Relaxed structures: GaSe

Hydrostatic pressure was applied to GaSe. The atoms and the lattice relaxed at each pressure.

GaSe (P63/mmc), relaxed in PBEsol+D3(BJ) (GPAW):
{"group": "P6_3/mmc", "cell": {"a": 3.718, "c": 15.524}, "sites": [["Ga", "4f", "1/3", "2/3", 0.172], ["Se", "4f", "1/3", "2/3", 0.5954]]}

GaSe (P63/mmc), relaxed in vdW-DF2 (VASP):
{"group": "P6_3/mmc", "cell": {"a": 3.957, "c": 16.652}, "sites": [["Ga", "4f", "1/3", "2/3", 0.1739], ["Se", "4f", "1/3", "2/3", 0.6031]]}

GaSe (P63/mmc), relaxed in r2SCAN+D4 (VASP):
{"group": "P6_3/mmc", "cell": {"a": 3.757, "c": 16.221}, "sites": [["Ga", "4f", "1/3", "2/3", 0.1751], ["Se", "4f", "1/3", "2/3", 0.6037]]}

GaSe (P63/mmc), at 0.5 GPa, relaxed in r2SCAN+D3(BJ) (VASP):
{"group": "P6_3/mmc", "cell": {"a": 3.743, "c": 15.921}, "sites": [["Ga", "4f", "1/3", "2/3", 0.1739], ["Se", "4f", "1/3", "2/3", 0.6011]]}

GaSe (P63/mmc), at 0.5 GPa, relaxed in rev-vdW-DF2 (VASP):
{"group": "P6_3/mmc", "cell": {"a": 3.777, "c": 15.916}, "sites": [["Ga", "4f", "1/3", "2/3", 0.1732], ["Se", "4f", "1/3", "2/3", 0.5989]]}

GaSe (P63/mmc), at 0.5 GPa, relaxed in PBEsol+D3(BJ) (GPAW):
{"group": "P6_3/mmc", "cell": {"a": 3.708, "c": 15.418}, "sites": [["Ga", "4f", "1/3", "2/3", 0.1716], ["Se", "4f", "1/3", "2/3", 0.5943]]}

GaSe (P63/mmc), at 0.5 GPa, relaxed in vdW-DF2 (VASP):
{"group": "P6_3/mmc", "cell": {"a": 3.941, "c": 16.433}, "sites": [["Ga", "4f", "1/3", "2/3", 0.1731], ["Se", "4f", "1/3", "2/3", 0.6013]]}

GaSe (P63/mmc), at 1 GPa, relaxed in r2SCAN+D3(BJ) (VASP):
{"group": "P6_3/mmc", "cell": {"a": 3.732, "c": 15.785}, "sites": [["Ga", "4f", "1/3", "2/3", 0.1734], ["Se", "4f", "1/3", "2/3", 0.5999]]}

GaSe (P63/mmc), at 1 GPa, relaxed in rev-vdW-DF2 (VASP):
{"group": "P6_3/mmc", "cell": {"a": 3.765, "c": 15.773}, "sites": [["Ga", "4f", "1/3", "2/3", 0.1727], ["Se", "4f", "1/3", "2/3", 0.5976]]}

GaSe (P63/mmc), at 1 GPa, relaxed in PBEsol+D3(BJ) (GPAW):
{"group": "P6_3/mmc", "cell": {"a": 3.697, "c": 15.33}, "sites": [["Ga", "4f", "1/3", "2/3", 0.1713], ["Se", "4f", "1/3", "2/3", 0.5934]]}

GaSe (P63/mmc), at 1 GPa, relaxed in vdW-DF2 (VASP):
{"group": "P6_3/mmc", "cell": {"a": 3.925, "c": 16.28}, "sites": [["Ga", "4f", "1/3", "2/3", 0.1727], ["Se", "4f", "1/3", "2/3", 0.6]]}

GaSe (P63/mmc), at 2 GPa, relaxed in r2SCAN+D3(BJ) (VASP):
{"group": "P6_3/mmc", "cell": {"a": 3.714, "c": 15.553}, "sites": [["Ga", "4f", "1/3", "2/3", 0.1725], ["Se", "4f", "1/3", "2/3", 0.5978]]}

GaSe (P63/mmc), at 2 GPa, relaxed in rev-vdW-DF2 (VASP):
{"group": "P6_3/mmc", "cell": {"a": 3.742, "c": 15.564}, "sites": [["Ga", "4f", "1/3", "2/3", 0.172], ["Se", "4f", "1/3", "2/3", 0.5956]]}

GaSe (P63/mmc), at 2 GPa, relaxed in PBEsol+D3(BJ) (GPAW):
{"group": "P6_3/mmc", "cell": {"a": 3.677, "c": 15.188}, "sites": [["Ga", "4f", "1/3", "2/3", 0.1709], ["Se", "4f", "1/3", "2/3", 0.592]]}

GaSe (P63/mmc), at 2 GPa, relaxed in vdW-DF2 (VASP):
{"group": "P6_3/mmc", "cell": {"a": 3.896, "c": 16.02}, "sites": [["Ga", "4f", "1/3", "2/3", 0.1719], ["Se", "4f", "1/3", "2/3", 0.5979]]}

GaSe (P63/mmc), at 2 GPa, relaxed in r2SCAN+D4 (VASP):
{"group": "P6_3/mmc", "cell": {"a": 3.716, "c": 15.627}, "sites": [["Ga", "4f", "1/3", "2/3", 0.1729], ["Se", "4f", "1/3", "2/3", 0.5984]]}
